Relaxed structures: V

Superlattices of V and W were built with (001) interfaces. Each has n planes of V and then n of W, and n was varied. Each stands free: its atoms and lattice relaxed, so the two kinds of layer share one in-plane lattice. The two pure crystals are given unstrained, in the same structure.

VW (Pm-3m), 1 + 1 superlattice, relaxed in PBE (VASP):
{"group": "Pm-3m", "cell": {"a": 3.083}, "sites": [["V", "1b", 0.5, 0.5, 0.5], ["W", "1a", 0, 0, 0]]}

VW (Pm-3m), 1 + 1 superlattice, relaxed in PBEsol (Quantum ESPRESSO):
{"group": "Pm-3m", "cell": {"a": 3.047}, "sites": [["V", "1b", 0.5, 0.5, 0.5], ["W", "1a", 0, 0, 0]]}

VW (P4/nmm), 2 + 2 superlattice, relaxed in PBE (VASP):
{"group": "P4/nmm", "origin": 2, "cell": {"a": 3.097, "c": 6.16}, "sites": [["V", "2c", 0.25, 0.25, 0.8796], ["W", "2c", 0.25, 0.25, 0.369]]}

VW (P4/mmm), 3 + 3 superlattice, relaxed in PBE (VASP):
{"group": "P4/mmm", "cell": {"a": 3.112, "c": 9.194}, "sites": [["V", "1a", 0, 0, 0], ["V", "2h", 0.5, 0.5, 0.1594], ["W", "1d", 0.5, 0.5, 0.5], ["W", "2g", 0, 0, 0.3242]]}
